Crystal record: Mg3IrAu2 (P4/mmm)

The starting structure is a calculated one from the Alexandria database (agm005719101).

The geometry is from r2SCAN (our DFT code, 500 eV cutoff) under symmetry constraints. Single-point runs followed with RPA@r2SCAN (VASP). Values from the hybrid HSE06 (our DFT code) and PBEsol (our DFT code) follow a separate relaxation.

Computing times, on virtual CPUs of a shared AMD EPYC server
Method | k-points | One run
r2SCAN (our DFT code) | 12×12×4 | 43 s on 1 CPU
r2SCAN (VASP) | 12×12×4 | not given
PBEsol (our DFT code) | 12×12×4 | 29 s on 1 CPU
r2SCAN+D3(BJ)-ATM (our DFT code) | 12×12×4 | 78 s on 1 CPU
rMS-RPBEl (VASP) | 12×12×4 | not given
HSE06 (our DFT code) | 10×10×3 | 42 s on 4 CPUs
RPA@r2SCAN (VASP) | n/a | not given
One run is the wall time to compute the 6-atom cell from scratch, at fixed geometry with those k-points, plus any analysis of its bands, orbitals and charges, which differs between methods. The RPA's time for a cell covers about twenty starts of its program, on the primitive cell and several k-meshes, which count as one run.

The RPA's numerical error is about 5 meV per atom in a crystal with a clear gap and 15 in one without, or at times three times that, so it doesn't resolve smaller differences. HSE06 tends to make a metal's bands too wide and its moments too large, so a GGA is often nearer to measurement. The density of states is a broadened average over interpolated bands, and can be 20% or more from the value at the Fermi level itself.

The crystal is tetragonal (P4/mmm). Its primitive cell in POSCAR format:
Mg3IrAu2
1.0
3.1589 0 0
0 3.1589 0
0 0 9.9294
Mg Ir Au
3 1 2
Direct
0 0 0
0 0 0.3509
0 0 0.6491
0.5 0.5 0.5
0.5 0.5 0.1765
0.5 0.5 0.8235

Property | r2SCAN | HSE06 | PBEsol | RPA@r2SCAN
Formation energy (eV/atom) | −0.529 | −0.533 | −0.478 | −0.490
Volume per atom (Å³) | 16.51 | 16.61 | 16.34 | n/a
Bulk modulus (GPa) | n/a | 104 | 108 | n/a
Density of states at E_F (states/eV per atom) | 0.26 | 0.22 | 0.28 | n/a
Shear modulus (GPa) | n/a | 48 | n/a | n/a
Debye temperature from elasticity (K) | n/a | 271 | n/a | n/a
Highest phonon at Γ (cm⁻¹) | 324 | 332 | 322 | n/a

It has no band gap in r2SCAN. It has none in HSE06 either.

At 0 K, r2SCAN finds no imaginary vibration at the zone centre.